K2IrMoO6 (P4/mmm)

K2IrMoO6 was derived from K2RuMoO6 (P4/mmm; itself made from KNbO3 by substitution) by replacing Ru by Ir.

The geometry is from PBE (420 eV cutoff) under symmetry constraints. Values from the machine-learned potential PET-OMat-S and r2SCAN follow a separate relaxation.

Computing times, on virtual CPUs of a shared Intel Xeon (Granite Rapids) server
Method | k-points | One run
PBE | 7×7×4 | 76 s on 1 CPU
r2SCAN | 7×7×4 | 3.2 min on 1 CPU
HSE06 | 4×4×2 | 3.2 min on 2 CPUs
PET-OMat-S | n/a | under 1 s on 1 CPU
One run is the wall time to compute the 10-atom cell from scratch, at fixed geometry with those k-points, plus any analysis of its bands, orbitals and charges, which differs between methods.

The density of states is a broadened average over interpolated bands, and can be 20% or more from the value at the Fermi level itself. The spins were started parallel, and another order may lie lower.

Property | PBE | PET-OMat-S | r2SCAN
Formation energy (eV/atom) | −1.511 | n/a | −1.703
Spin moment per atom (μB) | 0.07 | n/a | 0.10
Volume per atom (Å³) | 12.27 | 12.42 | 11.96
Bulk modulus (GPa) | 172 | 162 | n/a
Density of states at E_F (states/eV per atom) | 0.40 | n/a | 0.24
Shear modulus (GPa) | 99 | 96 | n/a
Debye temperature from elasticity (K) | 571 | 563 | n/a

It has no band gap in PBE, and the states at the Fermi level are mainly Ir d and O p.

At 0 K, PET-OMat-S finds it unstable, with imaginary vibration in a supercell of 40 atoms (down to 92i cm⁻¹).

data_K2IrMoO6
_symmetry_space_group_name_H-M 'P4/mmm'
_symmetry_Int_Tables_number 123
_cell_length_a 3.962
_cell_length_b 3.962
_cell_length_c 7.82
_cell_angle_alpha 90
_cell_angle_beta 90
_cell_angle_gamma 90
loop_
_atom_site_label
_atom_site_fract_x
_atom_site_fract_y
_atom_site_fract_z
O1 0.5 0.5 0.2423
O2 0 0.5 0
O3 0 0.5 0.5
K1 0 0 0.2559
Mo1 0.5 0.5 0
Ir1 0.5 0.5 0.5